Relaxed structures: GaAl4N5

Hydrostatic pressure was applied to GaAl4N5. The atoms and the lattice relaxed at each pressure.

GaAl4N5 (I4/m), relaxed in r2SCAN (VASP):
{"group": "I4/m", "cell": {"a": 6.446, "c": 4.073}, "sites": [["Al", "8h", 0.1015, 0.3009, 0], ["Ga", "2b", 0, 0, 0.5], ["N", "2a", 0, 0, 0], ["N", "8h", 0.1038, 0.3058, 0.5]]}

GaAl4N5 (I4/m), relaxed in r2SCAN+D4 (VASP):
{"group": "I4/m", "cell": {"a": 6.427, "c": 4.061}, "sites": [["Al", "8h", 0.1015, 0.3009, 0], ["Ga", "2b", 0, 0, 0.5], ["N", "2a", 0, 0, 0], ["N", "8h", 0.1038, 0.3058, 0.5]]}

GaAl4N5 (I4/m), at 4 GPa, relaxed in r2SCAN (VASP):
{"group": "I4/m", "cell": {"a": 6.415, "c": 4.054}, "sites": [["Al", "8h", 0.1015, 0.3009, 0], ["Ga", "2b", 0, 0, 0.5], ["N", "2a", 0, 0, 0], ["N", "8h", 0.1038, 0.3058, 0.5]]}

GaAl4N5 (I4/m), at 4 GPa, relaxed in PBEsol (VASP):
{"group": "I4/m", "cell": {"a": 6.427, "c": 4.06}, "sites": [["Al", "8h", 0.1017, 0.3008, 0], ["Ga", "2b", 0, 0, 0.5], ["N", "2a", 0, 0, 0], ["N", "8h", 0.1035, 0.3056, 0.5]]}

GaAl4N5 (I4/m), at 4 GPa, relaxed in r2SCAN+D4 (VASP):
{"group": "I4/m", "cell": {"a": 6.397, "c": 4.043}, "sites": [["Al", "8h", 0.1015, 0.3009, 0], ["Ga", "2b", 0, 0, 0.5], ["N", "2a", 0, 0, 0], ["N", "8h", 0.1038, 0.3058, 0.5]]}

GaAl4N5 (I4/m), at 8 GPa, relaxed in r2SCAN (VASP):
{"group": "I4/m", "cell": {"a": 6.386, "c": 4.036}, "sites": [["Al", "8h", 0.1016, 0.3009, 0], ["Ga", "2b", 0, 0, 0.5], ["N", "2a", 0, 0, 0], ["N", "8h", 0.1037, 0.3058, 0.5]]}

GaAl4N5 (I4/m), at 8 GPa, relaxed in PBEsol (VASP):
{"group": "I4/m", "cell": {"a": 6.397, "c": 4.041}, "sites": [["Al", "8h", 0.1017, 0.3008, 0], ["Ga", "2b", 0, 0, 0.5], ["N", "2a", 0, 0, 0], ["N", "8h", 0.1035, 0.3056, 0.5]]}

GaAl4N5 (I4/m), at 8 GPa, relaxed in r2SCAN+D4 (VASP):
{"group": "I4/m", "cell": {"a": 6.369, "c": 4.025}, "sites": [["Al", "8h", 0.1015, 0.3009, 0], ["Ga", "2b", 0, 0, 0.5], ["N", "2a", 0, 0, 0], ["N", "8h", 0.1038, 0.3058, 0.5]]}

GaAl4N5 (I4/m), at 16 GPa, relaxed in r2SCAN (VASP):
{"group": "I4/m", "cell": {"a": 6.333, "c": 4.002}, "sites": [["Al", "8h", 0.1016, 0.3009, 0], ["Ga", "2b", 0, 0, 0.5], ["N", "2a", 0, 0, 0], ["N", "8h", 0.1037, 0.3059, 0.5]]}

GaAl4N5 (I4/m), at 16 GPa, relaxed in PBEsol (VASP):
{"group": "I4/m", "cell": {"a": 6.341, "c": 4.006}, "sites": [["Al", "8h", 0.1017, 0.3008, 0], ["Ga", "2b", 0, 0, 0.5], ["N", "2a", 0, 0, 0], ["N", "8h", 0.1035, 0.3057, 0.5]]}

GaAl4N5 (I4/m), at 16 GPa, relaxed in r2SCAN+D4 (VASP):
{"group": "I4/m", "cell": {"a": 6.316, "c": 3.992}, "sites": [["Al", "8h", 0.1016, 0.3009, 0], ["Ga", "2b", 0, 0, 0.5], ["N", "2a", 0, 0, 0], ["N", "8h", 0.1037, 0.3059, 0.5]]}
